Monoclinic Y2Ag2In3 from first principles

Y2Ag2In3 was built from Y2Ag2Al3 (C2/m) by replacing Al by In.

The geometry is from r2SCAN (our DFT code, 500 eV cutoff) under symmetry constraints. Single-point runs followed with vdW-DF3-opt2 (Quantum ESPRESSO). Values from PBEsol (our DFT code) and the machine-learned potential PET-OMat-S follow a separate relaxation.

Computing times, on virtual CPUs of a shared AMD EPYC server
Method | k-points | One run
r2SCAN (our DFT code) | 9×9×6 | 2.1 min on 1 CPU
r2SCAN (VASP) | 9×9×6 | not given
PBEsol (our DFT code) | 9×9×6 | 81 s on 1 CPU
vdW-DF3-opt2 (Quantum ESPRESSO) | 9×9×6 | not given
r2SCAN+rVV10 (our DFT code) | 9×9×6 | 78 s on 1 CPU
HSE06 (our DFT code) | 7×7×5 | 72 s on 6 CPUs
PET-OMat-S | n/a | under 1 s on 1 CPU
One run is the wall time to compute the 7-atom cell from scratch, at fixed geometry with those k-points, plus any analysis of its bands, orbitals and charges, which differs between methods.

vdW-DF3-opt2 is a nonlocal van der Waals functional of the third generation, whose exchange and kernel were fitted together to molecular dimers. The density of states is a broadened average over interpolated bands, and can be 20% or more from the value at the Fermi level itself.

Method | Formation energy (eV/atom) | Volume per atom (Å³) | Bulk modulus (GPa) | Density of states at E_F (states/eV per atom)
r2SCAN | −0.432 | 23.44 | n/a | 0.41
PBEsol | −0.400 | 22.72 | n/a | 0.47
PET-OMat-S | −0.355 | 23.98 | 66 | n/a
vdW-DF3-opt2 | n/a | n/a | n/a | 0.48

It has no band gap in r2SCAN, and the states at the Fermi level are mainly Y d and In p. It has none in HSE06 either.

At 0 K, PET-OMat-S finds no imaginary vibration in a supercell of 56 atoms.

data_Y2Ag2In3
_symmetry_space_group_name_H-M 'C2/m'
_symmetry_Int_Tables_number 12
_cell_length_a 10.994
_cell_length_b 4.492
_cell_length_c 7.304
_cell_angle_alpha 90
_cell_angle_beta 114.56
_cell_angle_gamma 90
loop_
_atom_site_label
_atom_site_fract_x
_atom_site_fract_y
_atom_site_fract_z
In1 0 0 0
In2 0.111 0 0.4418
Y1 0.3534 0 0.2153
Ag1 0.6495 0 0.2186